Relaxed structures: Ge

Biaxial strain was applied to pure Ge in the (0001) plane. Positive strain is tensile. The atoms and the rest of the lattice relaxed, so that the only stress is the imposed one.

Ge (P63/mmc), +1.2% biaxial strain in the (0001) plane, relaxed in PBEsol (GPAW):
{"group": "P6_3/mmc", "cell": {"a": 4.054, "c": 6.58}, "sites": [["Ge", "4f", "1/3", "2/3", 0.5617]]}

Ge (P63/mmc), +2.4% biaxial strain in the (0001) plane, relaxed in PBEsol (GPAW):
{"group": "P6_3/mmc", "cell": {"a": 4.102, "c": 6.559}, "sites": [["Ge", "4f", "1/3", "2/3", 0.5607]]}

Ge (P63/mmc), +3.6% biaxial strain in the (0001) plane, relaxed in PBEsol (GPAW):
{"group": "P6_3/mmc", "cell": {"a": 4.151, "c": 6.537}, "sites": [["Ge", "4f", "1/3", "2/3", 0.5598]]}

Ge (P63/mmc), +3.6% biaxial strain in the (0001) plane, other dimensions held, relaxed in PBEsol (GPAW):
{"group": "P6_3/mmc", "cell": {"a": 4.151, "c": 6.606}, "sites": [["Ge", "4f", "1/3", "2/3", 0.5606]]}
